Relaxed structures: LiGaO2

In LiGaO2, every Li atom was replaced by Na or Cu. Each began in the structure of LiGaO2, and the atoms and the lattice relaxed within its symmetry.

LiGaO2 (P4/mmm), relaxed in PBE+rVV10L (VASP):
{"group": "P4/mmm", "cell": {"a": 2.989, "c": 3.847}, "sites": [["Ga", "1b", 0, 0, 0.5], ["Li", "1c", 0.5, 0.5, 0], ["O", "1a", 0, 0, 0], ["O", "1d", 0.5, 0.5, 0.5]]}

NaGaO2 (P4/mmm), unstable to distortion according to a learned potential, relaxed in PBE (Quantum ESPRESSO):
{"group": "P4/mmm", "cell": {"a": 3.159, "c": 4.133}, "sites": [["Ga", "1b", 0, 0, 0.5], ["Na", "1c", 0.5, 0.5, 0], ["O", "1a", 0, 0, 0], ["O", "1d", 0.5, 0.5, 0.5]]}

NaGaO2 (P4/mmm), unstable to distortion according to a learned potential, relaxed in PBE+rVV10L (VASP):
{"group": "P4/mmm", "cell": {"a": 3.14, "c": 4.12}, "sites": [["Ga", "1b", 0, 0, 0.5], ["Na", "1c", 0.5, 0.5, 0], ["O", "1a", 0, 0, 0], ["O", "1d", 0.5, 0.5, 0.5]]}

CuGaO2 (P4/mmm), unstable to distortion according to a learned potential, relaxed in PBE+rVV10L (VASP):
{"group": "P4/mmm", "cell": {"a": 3.149, "c": 4.153}, "sites": [["Cu", "1c", 0.5, 0.5, 0], ["Ga", "1b", 0, 0, 0.5], ["O", "1a", 0, 0, 0], ["O", "1d", 0.5, 0.5, 0.5]]}
